Relaxed structures: Mg2Cd2P2BrCl

A uniaxial stress strained Mg2Cd2P2BrCl along [010]. Positive strain is tensile. Indices refer to the conventional cell of the ordered crystal (C2). The atoms and the rest of the lattice relaxed, so that the only stress is the imposed one.

Mg2Cd2P2BrCl (C2), +0.5% uniaxial strain along [010], relaxed in PBE (VASP):
{"group": "C2", "cell": {"a": 13.464, "b": 6.34, "c": 6.01, "beta": 115.62}, "sites": [["Br", "2b", 0, 0.026, 0.5], ["Cd", "4c", 0.1901, 0.7539, 0.4435], ["Cl", "2a", 0, 0.4538, 0], ["Mg", "4c", 0.1259, 0.2547, 0.8849], ["P", "4c", 0.2494, 0.5016, 0.791]]}

Mg2Cd2P2BrCl (C2), +1% uniaxial strain along [010], relaxed in PBE (VASP):
{"group": "C2", "cell": {"a": 13.454, "b": 6.372, "c": 5.991, "beta": 115.57}, "sites": [["Br", "2b", 0, 0.0264, 0.5], ["Cd", "4c", 0.1903, 0.7541, 0.4436], ["Cl", "2a", 0, 0.4529, 0], ["Mg", "4c", 0.126, 0.2545, 0.885], ["P", "4c", 0.2493, 0.5017, 0.7909]]}

Mg2Cd2P2BrCl (C2), +1.5% uniaxial strain along [010], relaxed in PBE (VASP):
{"group": "C2", "cell": {"a": 13.445, "b": 6.403, "c": 5.971, "beta": 115.51}, "sites": [["Br", "2b", 0, 0.0268, 0.5], ["Cd", "4c", 0.1904, 0.7543, 0.4437], ["Cl", "2a", 0, 0.4519, 0], ["Mg", "4c", 0.1262, 0.2544, 0.885], ["P", "4c", 0.2491, 0.5019, 0.7908]]}

Mg2Cd2P2BrCl (C2), +1.5% uniaxial strain along [010], other dimensions held, relaxed in PBE (VASP):
{"group": "C2", "cell": {"a": 13.475, "b": 6.403, "c": 6.03, "beta": 115.69}, "sites": [["Br", "2b", 0, 0.0285, 0.5], ["Cd", "4c", 0.1912, 0.7548, 0.4448], ["Cl", "2a", 0, 0.4496, 0], ["Mg", "4c", 0.1264, 0.2542, 0.8851], ["P", "4c", 0.2491, 0.502, 0.7896]]}
